Relaxed structures: MgNiSi

Films of MgNiSi were cut with (010) or (110) faces. Each has the bulk's composition, and bare surfaces. Indices refer to the conventional cell of the ordered crystal (Pnma). The in-plane lattice was held at the bulk's, and all atoms relaxed.

The (010) surface of MgNiSi (Pnma), 11.9 Å film, relaxed in r2SCAN:
36
Lattice="6.7215 0 0 0 6.355 0 0 0 22.8958" pbc="T T F"
Si 5.796 1.968 6.44
Mg 2.084 3.058 6.372
Si 4.286 5.145 6.44
Mg 1.277 6.235 6.372
Ni 3.796 0.949 6.775
Ni 6.287 4.126 6.775
Si 2.454 1.299 8.49
Ni 0.319 2.241 8.489
Mg 4.495 3.169 8.477
Si 0.907 4.476 8.49
Ni 3.041 5.419 8.489
Mg 5.587 6.347 8.477
Ni 3.735 0.992 10.464
Si 5.927 1.896 10.451
Mg 2.105 3.139 10.493
Ni 6.347 4.17 10.464
Si 4.156 5.073 10.451
Mg 1.256 6.316 10.493
Mg 5.466 0.039 12.403
Si 2.566 1.282 12.445
Ni 0.375 2.186 12.431
Mg 4.616 3.216 12.403
Si 0.795 4.459 12.445
Ni 2.986 5.363 12.431
Mg 1.134 0.008 14.419
Ni 3.68 0.936 14.407
Si 5.815 1.879 14.406
Mg 2.226 3.186 14.419
Ni 6.402 4.114 14.407
Si 4.268 5.056 14.406
Ni 0.435 2.229 16.121
Ni 2.926 5.406 16.121
Mg 5.444 0.12 16.524
Si 2.435 1.21 16.456
Mg 4.638 3.297 16.524
Si 0.925 4.387 16.456

The (010) surface of MgNiSi (Pnma), 11.9 Å film, relaxed in PBEsol:
36
Lattice="6.699 0 0 0 6.3358 0 0 0 22.8958" pbc="T T F"
Si 5.768 1.969 6.43
Mg 2.099 3.064 6.358
Si 4.281 5.136 6.43
Mg 1.251 6.232 6.358
Ni 3.772 0.955 6.779
Ni 6.276 4.123 6.779
Si 2.426 1.301 8.493
Ni 0.31 2.246 8.481
Mg 4.47 3.163 8.477
Si 0.923 4.469 8.493
Ni 3.04 5.414 8.481
Mg 5.579 6.331 8.477
Si 5.907 1.897 10.448
Si 4.141 5.064 10.448
Ni 3.72 0.999 10.457
Mg 2.102 3.13 10.502
Ni 6.328 4.167 10.457
Mg 1.247 6.298 10.502
Mg 5.452 0.038 12.394
Si 2.558 1.271 12.447
Ni 0.371 2.169 12.439
Mg 4.597 3.206 12.394
Si 0.792 4.439 12.447
Ni 2.979 5.337 12.439
Mg 1.12 0.004 14.419
Ni 3.659 0.921 14.415
Si 5.776 1.867 14.403
Mg 2.229 3.172 14.419
Ni 6.389 4.089 14.415
Si 4.273 5.035 14.403
Ni 0.423 2.213 16.117
Ni 2.927 5.381 16.117
Mg 5.448 0.104 16.537
Si 2.418 1.199 16.466
Mg 4.6 3.271 16.537
Si 0.931 4.367 16.466

The (010) surface of MgNiSi (Pnma), 11.9 Å film, relaxed in r2SCAN+rVV10:
36
Lattice="6.707 0 0 0 6.3384 0 0 0 22.8958" pbc="T T F"
Si 5.786 1.961 6.443
Mg 2.07 3.039 6.361
Si 4.275 5.13 6.443
Mg 1.283 6.209 6.361
Ni 3.785 0.947 6.785
Ni 6.275 4.117 6.785
Si 2.438 1.297 8.493
Ni 0.314 2.241 8.499
Mg 4.479 3.158 8.479
Si 0.916 4.467 8.493
Ni 3.04 5.41 8.499
Mg 5.582 6.327 8.479
Ni 3.724 0.989 10.463
Si 5.909 1.889 10.454
Mg 2.103 3.133 10.496
Ni 6.337 4.158 10.463
Si 4.151 5.059 10.454
Mg 1.251 6.302 10.496
Mg 5.456 0.036 12.4
Si 2.556 1.28 12.442
Ni 0.37 2.18 12.433
Mg 4.604 3.206 12.4
Si 0.798 4.449 12.442
Ni 2.983 5.349 12.433
Mg 1.125 0.011 14.417
Ni 3.667 0.928 14.397
Si 5.791 1.872 14.403
Mg 2.228 3.18 14.417
Ni 6.394 4.097 14.397
Si 4.269 5.041 14.403
Ni 0.432 2.222 16.11
Ni 2.922 5.391 16.11
Mg 5.424 0.13 16.535
Si 2.432 1.209 16.453
Mg 4.637 3.299 16.535
Si 0.921 4.378 16.453

The (110) surface of MgNiSi (Pnma), 10.1 Å film, relaxed in r2SCAN:
36
Lattice="7.483 0 0 0 6.7215 0 0 0 22.7557" pbc="T T F"
Si 2.606 3.966 6.522
Ni 6.268 0.475 6.944
Mg 1.493 1.32 7.091
Mg 5.182 4.774 7.148
Si 4.233 0.834 7.763
Ni 0.884 3.811 7.87
Si 0.078 5.919 8.09
Ni 3.441 2.972 8.386
Mg 6.386 2.191 8.814
Mg 2.654 5.543 8.879
Ni 5.547 6.342 9.378
Si 1.525 2.555 9.607
Si 4.772 4.194 9.856
Ni 0.764 0.371 10.063
Mg 3.706 1.222 10.498
Mg 7.401 4.619 10.494
Ni 2.875 3.734 11.093
Si 6.321 0.82 11.201
Si 2.089 5.901 11.555
Ni 5.535 2.987 11.663
Mg 1.009 2.102 12.261
Mg 4.704 5.5 12.257
Ni 0.162 6.351 12.693
Si 3.638 2.528 12.9
Si 6.885 4.166 13.149
Ni 2.863 0.38 13.378
Mg 5.756 1.179 13.877
Mg 2.024 4.531 13.942
Ni 4.969 3.75 14.37
Si 0.849 0.802 14.665
Ni 0.043 2.91 14.885
Si 4.177 5.888 14.992
Mg 3.228 1.948 15.608
Mg 6.917 5.402 15.665
Ni 2.142 6.246 15.812
Si 5.804 2.755 16.234

The (110) surface of MgNiSi (Pnma), 10.1 Å film, relaxed in PBEsol:
36
Lattice="7.467 0 0 0 6.699 0 0 0 22.7557" pbc="T T F"
Si 2.586 3.991 6.533
Ni 6.242 0.473 6.94
Mg 1.47 1.32 7.069
Mg 5.192 4.729 7.145
Si 4.211 0.832 7.756
Ni 0.861 3.8 7.879
Si 0.069 5.908 8.105
Ni 3.432 2.964 8.382
Mg 6.367 2.187 8.809
Mg 2.645 5.531 8.884
Ni 5.529 6.325 9.379
Si 1.522 2.536 9.603
Si 4.757 4.183 9.857
Ni 0.762 0.367 10.065
Mg 3.697 1.213 10.499
Mg 7.385 4.593 10.497
Ni 2.864 3.719 11.093
Si 6.307 0.822 11.2
Si 2.085 5.877 11.556
Ni 5.528 2.98 11.663
Mg 1.007 2.106 12.259
Mg 4.695 5.486 12.257
Ni 0.163 6.332 12.69
Si 3.635 2.516 12.898
Si 6.87 4.163 13.153
Ni 2.863 0.374 13.376
Mg 5.747 1.168 13.872
Mg 2.025 4.512 13.947
Ni 4.96 3.735 14.373
Si 0.856 0.79 14.65
Ni 0.064 2.899 14.877
Si 4.181 5.867 14.999
Mg 3.2 1.97 15.61
Mg 6.922 5.379 15.687
Ni 2.15 6.226 15.815
Si 5.806 2.708 16.222

The (110) surface of MgNiSi (Pnma), 10.1 Å film, relaxed in r2SCAN+rVV10:
36
Lattice="7.4648 0 0 0 6.707 0 0 0 22.7557" pbc="T T F"
Si 2.601 3.969 6.528
Ni 6.254 0.479 6.947
Mg 1.489 1.321 7.082
Mg 5.187 4.75 7.148
Si 4.22 0.834 7.765
Ni 0.878 3.804 7.876
Si 0.08 5.912 8.097
Ni 3.431 2.97 8.391
Mg 6.37 2.187 8.817
Mg 2.651 5.535 8.883
Ni 5.534 6.331 9.379
Si 1.52 2.546 9.608
Si 4.762 4.187 9.858
Ni 0.763 0.369 10.067
Mg 3.697 1.219 10.499
Mg 7.384 4.608 10.496
Ni 2.868 3.725 11.092
Si 6.303 0.82 11.201
Si 2.086 5.887 11.554
Ni 5.521 2.983 11.663
Mg 1.005 2.099 12.26
Mg 4.693 5.488 12.256
Ni 0.162 6.338 12.689
Si 3.628 2.52 12.898
Si 6.87 4.161 13.148
Ni 2.855 0.376 13.377
Mg 5.739 1.172 13.873
Mg 2.02 4.52 13.938
Ni 4.958 3.737 14.365
Si 0.845 0.795 14.658
Ni 0.046 2.903 14.88
Si 4.169 5.873 14.99
Mg 3.203 1.957 15.607
Mg 6.9 5.386 15.673
Ni 2.136 6.228 15.809
Si 5.789 2.738 16.228
